Relaxed structures: TaPtAl2

Films of TaPtAl2 with (010) faces were cut to different thicknesses. Each has the bulk's composition, and bare surfaces. Indices refer to the conventional cell of the ordered crystal (Pmc21). The in-plane lattice was held at the bulk's, and all atoms relaxed.

The (010) surface of TaPtAl2 (Pmc21), 5.7 Å film, relaxed in PBEsol (VASP):
8
Lattice="4.8619 0 0 0 4.5256 0 0 0 17.3162" pbc="T T F"
Ta 2.862 0 6.654
Al 4.535 2.263 6.667
Pt 1.981 2.263 7.724
Al 0.345 0 8.008
Al 2.776 0 9.308
Pt 4.412 2.263 9.592
Al 2.104 2.263 10.649
Ta 0.431 0 10.663

The (010) surface of TaPtAl2 (Pmc21), 11.3 Å film, relaxed in PBEsol (VASP):
16
Lattice="4.8619 0 0 0 4.5256 0 0 0 22.9898" pbc="T T F"
Al 4.537 2.263 6.646
Ta 2.884 0 6.746
Pt 1.98 2.263 7.775
Al 0.372 0 7.977
Al 2.872 0 9.363
Pt 4.464 2.263 9.458
Al 2.014 2.263 10.625
Ta 0.324 0 10.827
Ta 2.755 0 12.162
Al 4.445 2.263 12.365
Pt 2.033 2.263 13.532
Al 0.441 0 13.627
Al 2.803 0 15.013
Pt 4.411 2.263 15.215
Ta 0.453 0 16.244
Al 2.106 2.263 16.344

The (010) surface of TaPtAl2 (Pmc21), 17.0 Å film, relaxed in PBEsol (VASP):
24
Lattice="4.8619 0 0 0 4.5256 0 0 0 28.6634" pbc="T T F"
Al 4.529 2.263 6.631
Ta 2.891 0 6.726
Pt 1.975 2.263 7.761
Al 0.372 0 7.953
Al 2.856 0 9.358
Pt 4.465 2.263 9.424
Al 2.018 2.263 10.64
Ta 0.317 0 10.811
Ta 2.754 0 12.163
Al 4.469 2.263 12.368
Al 0.441 0 13.645
Pt 2.082 2.263 13.574
Al 2.872 0 15.018
Pt 4.513 2.263 15.089
Al 2.038 2.263 16.296
Ta 0.323 0 16.5
Ta 2.748 0 17.852
Al 4.449 2.263 18.023
Pt 2.034 2.263 19.239
Al 0.425 0 19.306
Al 2.802 0 20.711
Pt 4.406 2.263 20.903
Ta 0.46 0 21.938
Al 2.099 2.263 22.032
